Relaxed structures: OsOCl2

In OsOCl2, one O atom in 9 was replaced by N or F. All runs used one cell of 36 atoms, in which the atoms and the lattice relaxed.

OsOCl2 (Immm), relaxed in HSE06+D3(BJ):
{"group": "Immm", "cell": {"a": 3.569, "b": 3.66, "c": 11.016}, "sites": [["Cl", "4j", 0, 0.5, 0.3579], ["O", "2d", 0, 0.5, 0], ["Os", "2a", 0, 0, 0]]}

N substituting for O in OsOCl2 (Immm), 1 in 9, relaxed in r2SCAN+D3(BJ):
{"group": "Immm", "cell": {"a": 10.778, "b": 11.06, "c": 11.118}, "sites": [["Cl", "4i", 0, 0, 0.3584], ["Cl", "8l", 0, 0.3336, 0.3582], ["Cl", "8m", 0.1665, 0.5, 0.1419], ["Cl", "16o", 0.1672, 0.1675, 0.1421], ["N", "2a", 0, 0, 0], ["O", "4e", 0.1671, 0.5, 0.5], ["O", "4g", 0, 0.335, 0], ["O", "8n", 0.1666, 0.1667, 0.5], ["Os", "2d", 0, 0.5, 0], ["Os", "4f", 0.1665, 0, 0.5], ["Os", "4g", 0, 0.1609, 0], ["Os", "8n", 0.1666, 0.3333, 0.5]]}

N substituting for O in OsOCl2 (Immm), 1 in 9, relaxed in rVV10:
{"group": "Immm", "cell": {"a": 10.954, "b": 10.99, "c": 11.204}, "sites": [["Cl", "4e", 0.1457, 0.5, 0.5], ["Cl", "8m", 0.1459, 0.5, 0.1665], ["Cl", "8n", 0.146, 0.1666, 0.5], ["Cl", "16o", 0.1462, 0.1672, 0.1673], ["N", "2a", 0, 0, 0], ["O", "4g", 0, 0.333, 0], ["O", "4i", 0, 0, 0.3348], ["O", "8l", 0, 0.3334, 0.3333], ["Os", "2c", 0, 0, 0.5], ["Os", "4h", 0, 0.3335, 0.5], ["Os", "4i", 0, 0, 0.1611], ["Os", "8l", 0, 0.3334, 0.1667]]}

N substituting for O in OsOCl2 (Immm), 1 in 9, relaxed in HSE06+D3(BJ):
{"group": "Immm", "cell": {"a": 10.71, "b": 10.98, "c": 11.021}, "sites": [["Cl", "4i", 0, 0, 0.3581], ["Cl", "8l", 0, 0.3336, 0.3579], ["Cl", "8m", 0.1664, 0.5, 0.1423], ["Cl", "16o", 0.1671, 0.1675, 0.1425], ["N", "2a", 0, 0, 0], ["O", "4e", 0.1671, 0.5, 0.5], ["O", "4g", 0, 0.3356, 0], ["O", "8n", 0.1666, 0.1667, 0.5], ["Os", "2d", 0, 0.5, 0], ["Os", "4f", 0.1665, 0, 0.5], ["Os", "4g", 0, 0.1611, 0], ["Os", "8n", 0.1667, 0.3333, 0.5]]}

F substituting for O in OsOCl2 (Immm), 1 in 9, relaxed in r2SCAN+D3(BJ):
{"group": "Immm", "cell": {"a": 10.767, "b": 11.09, "c": 11.146}, "sites": [["Cl", "4h", 0, 0.358, 0.5], ["Cl", "8l", 0, 0.3582, 0.1664], ["Cl", "8n", 0.1671, 0.1426, 0], ["Cl", "16o", 0.1655, 0.1412, 0.3325], ["F", "2c", 0, 0, 0.5], ["O", "4f", 0.1674, 0.5, 0], ["O", "4i", 0, 0, 0.1614], ["O", "8m", 0.1667, 0.5, 0.3333], ["Os", "2a", 0, 0, 0], ["Os", "4e", 0.1663, 0.5, 0.5], ["Os", "4i", 0, 0, 0.3231], ["Os", "8m", 0.167, 0.5, 0.1667]]}

F substituting for O in OsOCl2 (Immm), 1 in 9, relaxed in rVV10:
{"group": "Immm", "cell": {"a": 10.921, "b": 10.973, "c": 11.294}, "sites": [["Cl", "4e", 0.1463, 0.5, 0.5], ["Cl", "8m", 0.146, 0.5, 0.1663], ["Cl", "8n", 0.1469, 0.1671, 0.5], ["Cl", "16o", 0.1455, 0.1655, 0.1676], ["F", "2a", 0, 0, 0], ["O", "4g", 0, 0.3325, 0], ["O", "4i", 0, 0, 0.3385], ["O", "8l", 0, 0.3334, 0.3333], ["Os", "2c", 0, 0, 0.5], ["Os", "4h", 0, 0.3337, 0.5], ["Os", "4i", 0, 0, 0.1768], ["Os", "8l", 0, 0.333, 0.1667]]}

F substituting for O in OsOCl2 (Immm), 1 in 9, relaxed in HSE06+D3(BJ):
{"group": "Immm", "cell": {"a": 10.694, "b": 11.0, "c": 11.064}, "sites": [["Cl", "4h", 0, 0.3576, 0.5], ["Cl", "8l", 0, 0.3577, 0.1663], ["Cl", "8n", 0.167, 0.1431, 0], ["Cl", "16o", 0.1659, 0.1415, 0.3321], ["F", "2c", 0, 0, 0.5], ["O", "4f", 0.1675, 0.5, 0], ["O", "4i", 0, 0, 0.1605], ["O", "8m", 0.1665, 0.5, 0.3333], ["Os", "2a", 0, 0, 0], ["Os", "4e", 0.1664, 0.5, 0.5], ["Os", "4i", 0, 0, 0.323], ["Os", "8m", 0.1672, 0.5, 0.1667]]}
